Relaxed structures: PbSiC2

The amount of N in PbSiC2 was varied, by putting it in place of one C atom (next to 1 Si) in cells of 32 and 8 atoms. In each cell the atoms and the lattice relaxed.

N substituting for C (next to 1 Si) in PbSiC2 (P3m1), 6.25% N, relaxed in PBE (VASP):
{"group": "P3m1", "cell": {"a": 6.814, "c": 11.468}, "sites": [["C", "1a", 0, 0, 0.9642], ["C", "1b", "1/3", "2/3", 0.7504], ["C", "1c", "2/3", "1/3", 0.2545], ["C", "3d", 0.1663, 0.3326, 0.2553], ["C", "3d", 0.3333, 0.1666, 0.7509], ["C", "3d", 0.5004, 0.0008, 0.9642], ["C", "3d", 0.5005, 0.0009, 0.5378], ["N", "1a", 0, 0, 0.5507], ["Pb", "1a", 0, 0, 0.1702], ["Pb", "1c", "2/3", "1/3", 0.4512], ["Pb", "3d", 0.0007, 0.5004, 0.1709], ["Pb", "3d", 0.1662, 0.3324, 0.4525], ["Si", "1a", 0, 0, 0.7036], ["Si", "1b", "1/3", "2/3", 0.9172], ["Si", "3d", 0.3346, 0.1673, 0.9174], ["Si", "3d", 0.5001, 0.0001, 0.6997]]}

N substituting for C (next to 1 Si) in PbSiC2 (P3m1), 25% N, spin-polarized, relaxed in PBE (VASP):
8
Lattice="3.2976 0 0 -1.6488 2.8558 0 0 0 12.9995" pbc="T T T"
Pb 0 1.904 1.718
C 1.649 0.952 2.963
Pb 1.649 0.952 6.27
N 0 1.904 7.546
Si 0 1.904 9.283
C 0 0 9.876
Si 0 0 11.783
C 0 1.904 12.334
